Relaxed structures: Hf2SnSiO8

One point defect at a time was put into Hf2SnSiO8: Sn-on-Hf antisite (8-fold site); Hf vacancy (4-fold site). The perfect cell has 24 atoms. Its lattice was held, and the atoms relaxed.

A neutral Sn-on-Hf antisite (8-fold site) in Hf2SnSiO8 (I-4m2), 24-atom cell, relaxed in PBE (VASP):
{"group": "P-4m2", "cell": {"a": 6.747, "c": 6.417}, "sites": [["Hf", "1c", 0.5, 0.5, 0.5], ["Hf", "2g", 0, 0.5, 0.761], ["O", "4j", 0, 0.1962, 0.7189], ["O", "4j", 0, 0.323, 0.0712], ["O", "4k", 0.1832, 0.5, 0.4228], ["O", "4k", 0.3053, 0.5, 0.7796], ["Si", "2g", 0, 0.5, 0.2534], ["Sn", "1a", 0, 0, 0], ["Sn", "1b", 0.5, 0.5, 0], ["Sn", "1d", 0, 0, 0.5]]}

A neutral Sn-on-Hf antisite (8-fold site) in Hf2SnSiO8 (I-4m2), 24-atom cell, relaxed in PBEsol (SIESTA):
{"group": "P-4m2", "cell": {"a": 6.688, "c": 6.405}, "sites": [["Hf", "1c", 0.5, 0.5, 0.5], ["Hf", "2g", 0, 0.5, 0.7614], ["O", "4j", 0, 0.1969, 0.7207], ["O", "4j", 0, 0.3232, 0.0691], ["O", "4k", 0.1837, 0.5, 0.4254], ["O", "4k", 0.3056, 0.5, 0.7763], ["Si", "2g", 0, 0.5, 0.2542], ["Sn", "1a", 0, 0, 0], ["Sn", "1b", 0.5, 0.5, 0], ["Sn", "1d", 0, 0, 0.5]]}

A neutral Hf vacancy (4-fold site) in Hf2SnSiO8 (I-4m2), 24-atom cell, spin-polarized, relaxed in PBE (VASP):
{"group": "P-4m2", "cell": {"a": 6.747, "c": 6.417}, "sites": [["Hf", "1c", 0.5, 0.5, 0.5], ["Hf", "2g", 0, 0.5, 0.2622], ["O", "4j", 0, 0.2001, 0.3593], ["O", "4j", 0, 0.3101, 0.9953], ["O", "4k", 0.1975, 0.5, 0.544], ["O", "4k", 0.3203, 0.5, 0.1772], ["Si", "1b", 0.5, 0.5, 0], ["Si", "1d", 0, 0, 0.5], ["Sn", "2g", 0, 0.5, 0.7648]]}

A neutral Hf vacancy (4-fold site) in Hf2SnSiO8 (I-4m2), 24-atom cell, spin-polarized, relaxed in PBEsol (SIESTA):
{"group": "P-4m2", "cell": {"a": 6.688, "c": 6.405}, "sites": [["Hf", "1c", 0.5, 0.5, 0.5], ["Hf", "2g", 0, 0.5, 0.2638], ["O", "4j", 0, 0.2018, 0.359], ["O", "4j", 0, 0.3005, 0.9991], ["O", "4k", 0.1973, 0.5, 0.5443], ["O", "4k", 0.3183, 0.5, 0.178], ["Si", "1b", 0.5, 0.5, 0], ["Si", "1d", 0, 0, 0.5], ["Sn", "2g", 0, 0.5, 0.7711]]}
